Computed properties of Sn4Hf3ZrS12 (Pm)

This crystal was derived from SnZrS3 (Pnma) by replacing 75% of the Zr by Hf in an ordered pattern.

r2SCAN: meta-GGA DFT (VASP), gave the structure
HSE06: hybrid DFT (VASP), at the r2SCAN geometry
PBEsol: plane-wave DFT (GPAW), relaxed for itself

Computing times, on virtual CPUs of a shared Intel Xeon server
Method | k-points | One run
r2SCAN (VASP) | 3×6×2 | not given
r2SCAN (GPAW) | 3×6×2 | 23 min on 8 CPUs
PBEsol (GPAW) | 3×6×2 | 4 min on 8 CPUs
GLLB-SC (GPAW) | 3×6×2 | 5 min on 4 CPUs
CAM-B3LYP (VASP) | 1×3×1 | not given
HSE06 (VASP) | 1×3×1 | not given
One run is the wall time to compute the 20-atom cell from scratch, at fixed geometry with those k-points, plus any analysis of its bands, orbitals and charges, which differs between methods.

The formation energy's elemental references include the S8 molecule.

The crystal is monoclinic (Pm). Its primitive cell in POSCAR format:
Sn4Hf3ZrS12
1.0
9.4011 0 -0.0111
0 3.7113 0
-0.0163 0 14.1331
S Hf Zr Sn
12 3 1 4
Direct
0.5145 0.25 0.3954
0.4854 0.75 0.6043
0.9828 0.75 0.8957
0.0135 0.25 0.1063
0.6783 0.25 0.9966
0.3264 0.75 0.004
0.8216 0.75 0.4965
0.1786 0.25 0.5036
0.7638 0.25 0.7132
0.2354 0.75 0.2867
0.7346 0.75 0.2134
0.2653 0.25 0.7852
0.6564 0.25 0.5498
0.3433 0.75 0.4498
0.8432 0.75 0.0507
0.1577 0.25 0.9503
0.5531 0.25 0.1682
0.4467 0.75 0.8304
0.9456 0.75 0.669
0.0535 0.25 0.3309

At 0 K, the machine-learned potential PET-OMAD-S finds no imaginary vibration in a supercell of 80 atoms.

Property | r2SCAN | HSE06 | PBEsol
Band gap (eV) | 1.27 | 1.71 | 0.75
Formation energy (eV/atom) | −1.307 | n/a | −1.171
Volume per atom (Å³) | 24.66 | n/a | 22.91
Harmonic-mean electron mass (m_e) | n/a | n/a | 0.650

In r2SCAN the gap is nearly direct; the valence edge is mainly S p; the conduction edge is mainly Zr d. CAM-B3LYP typically makes a semiconductor's gap 2.5 eV too wide. The hybrid CAM-B3LYP in the program VASP disagrees on the band gap, giving 4.57 eV.